Relaxed structures: HfTe

In HfTe, one Hf atom in 16 was replaced by Mo or Bi. All runs used one cell of 32 atoms, in which the atoms and the lattice relaxed.

HfTe (P4/nmm), relaxed in HSE06+D3(BJ) (doubtful: it relaxed to a cell whose proportions differ from the given one's by over 8%):
{"group": "P4/nmm", "origin": 2, "cell": {"a": 3.687, "c": 6.492}, "sites": [["Hf", "2c", 0.25, 0.25, 0.1405], ["Te", "2c", 0.25, 0.25, 0.6727]]}

Mo substituting for Hf in HfTe (P4/nmm), 1 in 16, relaxed in r2SCAN+D3(BJ):
{"group": "I4mm", "cell": {"a": 10.436, "c": 14.691}, "sites": [["Hf", "2a", 0, 0, 0.4346], ["Hf", "4b", 0, 0.5, 0.4365], ["Hf", "8c", 0.2492, 0.2492, 0.9355], ["Hf", "8d", 0, 0.2414, 0.8172], ["Hf", "8d", 0, 0.2509, 0.319], ["Mo", "2a", 0, 0, 0.9037], ["Te", "2a", 0, 0, 0.2282], ["Te", "2a", 0, 0, 0.7127], ["Te", "4b", 0, 0.5, 0.2298], ["Te", "8c", 0.249, 0.249, 0.2277], ["Te", "8d", 0, 0.2498, 0.0226], ["Te", "8d", 0, 0.2498, 0.5251]]}

Mo substituting for Hf in HfTe (P4/nmm), 1 in 16, relaxed in rVV10:
{"group": "I4mm", "cell": {"a": 10.544, "c": 15.038}, "sites": [["Hf", "2a", 0, 0, 0.4329], ["Hf", "4b", 0, 0.5, 0.4347], ["Hf", "8c", 0.2493, 0.2493, 0.9338], ["Hf", "8d", 0, 0.2421, 0.8188], ["Hf", "8d", 0, 0.2509, 0.3205], ["Mo", "2a", 0, 0, 0.9032], ["Te", "2a", 0, 0, 0.2276], ["Te", "2a", 0, 0, 0.7131], ["Te", "4b", 0, 0.5, 0.2288], ["Te", "8c", 0.2487, 0.2487, 0.227], ["Te", "8d", 0, 0.2498, 0.5256], ["Te", "8d", 0, 0.2498, 0.0234]]}

Mo substituting for Hf in HfTe (P4/nmm), 1 in 16, relaxed in HSE06+D3(BJ) (doubtful: it relaxed to a cell whose proportions differ from the given one's by over 8%):
{"group": "I4mm", "cell": {"a": 10.35, "c": 13.43}, "sites": [["Hf", "2a", 0, 0, 0.4407], ["Hf", "4b", 0, 0.5, 0.4432], ["Hf", "8c", 0.2486, 0.2486, 0.9429], ["Hf", "8d", 0, 0.2445, 0.811], ["Hf", "8d", 0, 0.2507, 0.3102], ["Mo", "2a", 0, 0, 0.9153], ["Te", "2a", 0, 0, 0.2178], ["Te", "2a", 0, 0, 0.7099], ["Te", "4b", 0, 0.5, 0.2169], ["Te", "8c", 0.2497, 0.2497, 0.7169], ["Te", "8d", 0, 0.2467, 0.0336], ["Te", "8d", 0, 0.2502, 0.5344]]}

Bi substituting for Hf in HfTe (P4/nmm), 1 in 16, relaxed in r2SCAN+D3(BJ):
{"group": "I4mm", "cell": {"a": 10.522, "c": 14.722}, "sites": [["Bi", "2a", 0, 0, 0.9393], ["Hf", "2a", 0, 0, 0.4321], ["Hf", "4b", 0, 0.5, 0.4316], ["Hf", "8c", 0.2491, 0.2491, 0.9344], ["Hf", "8d", 0, 0.2447, 0.8177], ["Hf", "8d", 0, 0.2505, 0.3155], ["Te", "2a", 0, 0, 0.2261], ["Te", "2a", 0, 0, 0.7085], ["Te", "4b", 0, 0.5, 0.2274], ["Te", "8c", 0.2488, 0.2488, 0.728], ["Te", "8d", 0, 0.248, 0.5201], ["Te", "8d", 0, 0.2685, 0.0282]]}

Bi substituting for Hf in HfTe (P4/nmm), 1 in 16, relaxed in rVV10:
{"group": "I4mm", "cell": {"a": 10.63, "c": 15.112}, "sites": [["Bi", "2a", 0, 0, 0.9395], ["Hf", "2a", 0, 0, 0.4295], ["Hf", "4b", 0, 0.5, 0.4297], ["Hf", "8c", 0.2493, 0.2493, 0.9326], ["Hf", "8d", 0, 0.245, 0.8194], ["Hf", "8d", 0, 0.2503, 0.3172], ["Te", "2a", 0, 0, 0.2251], ["Te", "2a", 0, 0, 0.7098], ["Te", "4b", 0, 0.5, 0.2269], ["Te", "8c", 0.2488, 0.2488, 0.7275], ["Te", "8d", 0, 0.2468, 0.5202], ["Te", "8d", 0, 0.2701, 0.0287]]}

Bi substituting for Hf in HfTe (P4/nmm), 1 in 16, relaxed in HSE06+D3(BJ) (doubtful: it relaxed to a cell whose proportions differ from the given one's by over 8%):
{"group": "I4mm", "cell": {"a": 10.464, "c": 13.364}, "sites": [["Bi", "2a", 0, 0, 0.9353], ["Hf", "2a", 0, 0, 0.4479], ["Hf", "4b", 0, 0.5, 0.4393], ["Hf", "8c", 0.2497, 0.2497, 0.9428], ["Hf", "8d", 0, 0.2474, 0.8081], ["Hf", "8d", 0, 0.2499, 0.3089], ["Te", "2a", 0, 0, 0.2186], ["Te", "2a", 0, 0, 0.6938], ["Te", "4b", 0, 0.5, 0.2178], ["Te", "8c", 0.2499, 0.2499, 0.2169], ["Te", "8d", 0, 0.253, 0.5335], ["Te", "8d", 0, 0.2621, 0.0374]]}
